Ba3Sr2Mn5O14 (P-3m1)

The starting structure is that of Ba5V5O14 (P-3m1), with V replaced by Mn, and the Ba on one of its sites replaced by Sr.

VASP relaxed the atoms and the lattice in PBE+U, with PBE PAW potentials (O, Mn_pv, Sr_sv, Ba_sv_GW), a 520 eV cutoff, Gaussian smearing of 0.05 eV, U = 3.9 eV on Mn d and 5×5×2 k-points along the computed cell's own vectors. r2SCAN was run once at that geometry, with no U, from the same starting spins. The spins are collinear and spin–orbit coupling is left out, so no moment has an orbital part. An atom's moment is the part within a sphere round it, so the atoms' moments needn't add up to the cell's. In a test, such moments on V to Ni lay typically 0.2 to 0.4 μB from measured ordered moments. In a test, a search of spin orders like the one below ended with antiparallel spins for three in four known antiferromagnets, and with parallel ones for seven in eight ferromagnets.

Computing times, on virtual CPUs of a shared server
Method | k-points | Work | Runs | Total CPU time
PBE+U (VASP) | 5×5×2 | 1 cell of 24 atoms, relaxed | 5 | 3.1 h
r2SCAN (VASP) | 5×5×2 | 1 cell of 24 atoms, fixed geometry | 1 | 90 min
A total includes any relaxation, mostly from another method's geometry, and further runs for band edges, spin states, other properties or references, whose cells and meshes can differ.

A machine-learned potential finds that the relaxed structure, once disturbed, distorts and gains about 40 meV per atom or more. The PBE+U formation energy is against the pure elements, each relaxed by the same method but with no U on Mn. It includes the fitted corrections of Wang et al. (2021) that the Materials Project uses: −0.687 eV for each O and −1.668 eV for each Mn. In a test on known compounds, such values lay typically 0.05 eV per atom from measured enthalpies, and over 0.18 in one case of ten. It doesn't show whether the crystal is stable against other compounds.

Property | Method and value
Net spin moment of the 24-atom cell | PBE+U gives 17.00 μB, r2SCAN gives 17.00 μB
Formation energy | PBE+U gives −2.457 eV/atom
Volume | PBE+U gives 14.30 Å³ per atom

In PBE+U the state given has parallel spins, and a gap at the computed k-points. Its spins started with sizes of 5 μB on Mn. The crystal was first relaxed from a start with parallel spins, and two other patterns of signs were then tried at that geometry. The first state is the one given. The nearest other had antiparallel spins that don't cancel, with a net moment of 9.00 μB for this cell, and lay 99 meV per atom of Mn above it. An order that wasn't tried may lie lower. The relaxation kept the symmetry of the atoms and their starting spins. Any distortions of under 0.02 Å were then averaged out.

The crystal is trigonal, P-3m1 (No. 164), with a = 5.738 Å, c = 12.040 Å. These and the sites are of the conventional cell, and the computed one has 24 atoms.

Element | Site | Position | Spin moment in PBE+U (μB) | Spin moment in r2SCAN (μB)
O | 6i | 0.1518, 0.3035, 0.0987 | −0.05 | 0.01
O | 6i | 0.3246, 0.1623, 0.3015 | −0.04 | 0.03
O | 2d | 1/3, 2/3, 0.4851 | −0.06 | 0.01
Mn | 1a | 0, 0, 0 | 3.04 | 2.83
Mn | 2d | 2/3, 1/3, 0.3699 | 3.49 | 3.24
Mn | 2c | 0, 0, 0.2135 | 3.58 | 3.37
Sr | 2d | 2/3, 1/3, 0.0714 | 0.00 | 0.01
Ba | 2d | 1/3, 2/3, 0.2686 | −0.01 | 0.00
Ba | 1b | 0, 0, 1/2 | 0.00 | 0.00